Computed properties of BaAl4Ge2Si (P4/mmm)

BaAl4Ge2Si was modelled from BaMg4Ge2Si (P4/mmm) by replacing Mg by Al.

How was it computed?
We optimised the atoms and lattice with plane-wave PBEsol, keeping the symmetry. For comparison we relaxed it with the machine-learned potential SevenNet-l3i5.

Computing times, on virtual CPUs of a shared Intel Xeon server
Method | k-points | One run
PBEsol | 8×8×4 | 46 s on 1 CPU
r2SCAN | 8×8×4 | 78 s on 1 CPU
HSE06 | 7×7×3 | 68 s on 2 CPUs
HSE03 | 7×7×3 | 61 s on 2 CPUs
SevenNet-l3i5 | n/a | under 1 s on 1 CPU
One run is the wall time to compute the 8-atom cell from scratch, at fixed geometry with those k-points, plus any analysis of its bands, orbitals and charges, which differs between methods.

The resistivity is only the part that phonons cause in a perfect, ordered crystal, by the Boltzmann equation with harmonic phonons and no thermal expansion. In tests, half of 74 compounds measured 1.1 to 2 times r2SCAN's value, or 1.2 to 2.1 times PBEsol's, in part from their defects. A quarter measured more, carbides often several times as much, and a few about a third less than was computed. The mean over directions is the inverse of the mean conductivity, and is near a polycrystal's value.

Where are the atoms?
data_BaAl4Ge2Si
_symmetry_space_group_name_H-M 'P4/mmm'
_symmetry_Int_Tables_number 123
_cell_length_a 4.341
_cell_length_b 4.341
_cell_length_c 9.077
_cell_angle_alpha 90
_cell_angle_beta 90
_cell_angle_gamma 90
loop_
_atom_site_label
_atom_site_fract_x
_atom_site_fract_y
_atom_site_fract_z
Al1 0 0.5 0.3494
Si1 0 0 0.5
Ge1 0.5 0.5 0.1934
Ba1 0 0 0

What is known of its stability?
At 0 K, PBEsol finds no imaginary vibration in a supercell of 144 atoms, though SevenNet-l3i5 finds it unstable, with imaginary vibration in a supercell of 32 atoms (down to 29i cm⁻¹).

What does the calculation predict?
Formation energy (eV/atom): PBEsol gives −0.197, SevenNet-l3i5 gives −0.203
Volume per atom (Å³): PBEsol gives 21.38, SevenNet-l3i5 gives 22.52
Resistivity from phonons at 300 K (mean over directions), in μΩ cm: PBEsol gives 26.8
Bulk modulus (GPa): PBEsol gives 49, SevenNet-l3i5 gives 37

It has no band gap in PBEsol. It has none in HSE06 or HSE03 either.